Relaxed structures: AgAlSe2

In AgAlSe2, a fraction x of the Al atoms was replaced by Ga. Every composition used one cell of 12 atoms with 3 of these sites, and the atoms and the lattice relaxed.

AgAlSe2 (P3m1), relaxed in rev-vdW-DF2 (VASP):
{"group": "P3m1", "cell": {"a": 3.725, "c": 7.146}, "sites": [["Ag", "1a", 0, 0, 0.9999], ["Al", "1c", "2/3", "1/3", 0.5408], ["Se", "1a", 0, 0, 0.3552], ["Se", "1b", "1/3", "2/3", 0.7525]]}

Ag3Al2GaSe6 (P31m), relaxed in PBEsol (our DFT code):
{"group": "P31m", "cell": {"a": 6.435, "c": 7.035}, "sites": [["Ag", "3c", 0, 0.6604, 0.0033], ["Al", "2b", "1/3", "2/3", 0.4534], ["Ga", "1a", 0, 0, 0.4719], ["Se", "3c", 0, 0.3342, 0.2419], ["Se", "3c", 0, 0.6605, 0.6467]]}

Ag3Al2GaSe6 (P31m), relaxed in r2SCAN (our DFT code):
{"group": "P31m", "cell": {"a": 6.476, "c": 7.132}, "sites": [["Ag", "3c", 0, 0.6605, 0.0007], ["Al", "2b", "1/3", "2/3", 0.4542], ["Ga", "1a", 0, 0, 0.4706], ["Se", "3c", 0, 0.3357, 0.2467], ["Se", "3c", 0, 0.6614, 0.6443]]}

Ag3Al2GaSe6 (P31m), relaxed in rev-vdW-DF2 (VASP):
{"group": "P31m", "cell": {"a": 6.485, "c": 7.143}, "sites": [["Ag", "3c", 0, 0.6611, 0.0014], ["Al", "2b", "1/3", "2/3", 0.4538], ["Ga", "1a", 0, 0, 0.4717], ["Se", "3c", 0, 0.3357, 0.2445], ["Se", "3c", 0, 0.66, 0.6458]]}

Ag3AlGa2Se6 (P31m), unstable to distortion according to a learned potential, relaxed in PBEsol (our DFT code):
{"group": "P31m", "cell": {"a": 6.46, "c": 7.033}, "sites": [["Ag", "3c", 0, 0.6723, 0.0044], ["Al", "1a", 0, 0, 0.4493], ["Ga", "2b", "1/3", "2/3", 0.4654], ["Se", "3c", 0, 0.3319, 0.2394], ["Se", "3c", 0, 0.6726, 0.6476]]}

Ag3AlGa2Se6 (P31m), unstable to distortion according to a learned potential, relaxed in r2SCAN (our DFT code):
{"group": "P31m", "cell": {"a": 6.502, "c": 7.129}, "sites": [["Ag", "3c", 0, 0.6718, 0.002], ["Al", "1a", 0, 0, 0.4508], ["Ga", "2b", "1/3", "2/3", 0.4646], ["Se", "3c", 0, 0.3307, 0.2441], ["Se", "3c", 0, 0.6717, 0.6453]]}

AgGaSe2 (P3m1), relaxed in rev-vdW-DF2 (VASP):
{"group": "P3m1", "cell": {"a": 3.779, "c": 7.141}, "sites": [["Ag", "1a", 0, 0, 0.9957], ["Ga", "1c", "2/3", "1/3", 0.5394], ["Se", "1a", 0, 0, 0.3517], ["Se", "1b", "1/3", "2/3", 0.7617]]}
